Crystal record: NaAlSe2 (R-3m)

This crystal was modelled from NaAlO2 (R-3m) by replacing O by Se.

We optimised the atoms and lattice with plane-wave r2SCAN in VASP, keeping the symmetry. We then ran the hybrid HSE06 (VASP) on the result.

Computing times, on virtual CPUs of a shared Intel Xeon server
Method | k-points | One run
r2SCAN (VASP) | 9×9×9 | 2 min on 1 CPU
MS-B86bl (VASP) | 9×9×9 | 2 min on 1 CPU
r2SCAN+D3(BJ) (VASP) | 9×9×9 | 2.3 min on 1 CPU
CAM-B3LYP (VASP) | 5×5×5 | 8.8 min on 1 CPU
HSE06 (VASP) | 5×5×5 | 6.8 min on 1 CPU
HSE06+BSE (VASP) | 9×9×9 | 17 min on 16 CPUs
One run is the wall time to compute the 4-atom cell from scratch, at fixed geometry with those k-points, plus any analysis of its bands, orbitals and charges, which differs between methods. The time of a method with +BSE in its name includes its semilocal bands and screening, but not the run whose gap it borrows.

A mobility here is the drift mobility that phonons alone allow, with no impurities, defects or alloy disorder; a Hall mobility can be 0.6 to 2 times that. It is from the Boltzmann equation at the r2SCAN geometry, with bands fitted to a separate HSE06 run and spin–orbit coupling added. The phonons and couplings are PBEsol's, as the program for them takes no meta-GGA. The phonons are adjusted to match the speeds of sound and zone-centre vibrations of r2SCAN (VASP), and PBEsol's permittivity is lowered by a rule tuned to measured ones. In tests with r2SCAN the mobility was 0.7 to 1.2 times the highest measured one for the purest crystals (Si, Ge, GaAs and InP). Across 33 crystals this ratio was typically 1.3, as it was with PBEsol, and between 0.8 and 5 in four cases out of five. A change of under about 10% can be numerical.

The crystal is trigonal, R-3m (No. 166, hexagonal axes), with a = 3.749 Å, c = 20.604 Å. Its sites are Se 6c (0, 0, 0.2349); Na 3a (0, 0, 0); Al 3b (0, 0, 1/2).

Property | Method and value
Band gap (eV) | r2SCAN gives 2.15, HSE06 gives 2.45
Formation energy (eV/atom) | r2SCAN gives −1.177
Volume per atom (Å³) | r2SCAN gives 20.89
Electron mobility at 300 K (mean over directions), in cm²/(V s) | r2SCAN gives 97.7

In r2SCAN the gap is indirect; the valence edge is mainly Se p. CAM-B3LYP typically makes a semiconductor's gap 2.5 eV too wide. The hybrid CAM-B3LYP in the program VASP disagrees on the band gap, giving 5.26 eV. Excitons were added by the Bethe-Salpeter equation (HSE06+BSE, in VASP), on r2SCAN bands moved rigidly to the gap of HSE06. In tests, such excitons' binding energies lay 10 to 90% above those of published calculations. The ions are held still. In a polar crystal their screening weakens the real binding, at times severalfold if it is well under 1 eV. The equation's k-mesh and limited bands can put its refractive index 5% off, or 10% near the absorption edge. HSE06's gap is often 1 to 3 eV too narrow in a wide-gap crystal, and about 1 eV in a thin film, which puts the excitons too low by as much, and an index up to 15% too high. In HSE06+BSE, the lowest direct exciton's binding energy is 0.28 eV and the mean refractive index at 589 nm is 2.77. The binding energy counts from the smallest direct gap, and that exciton is dark or weak.

At 0 K, r2SCAN finds no imaginary vibration at the zone centre.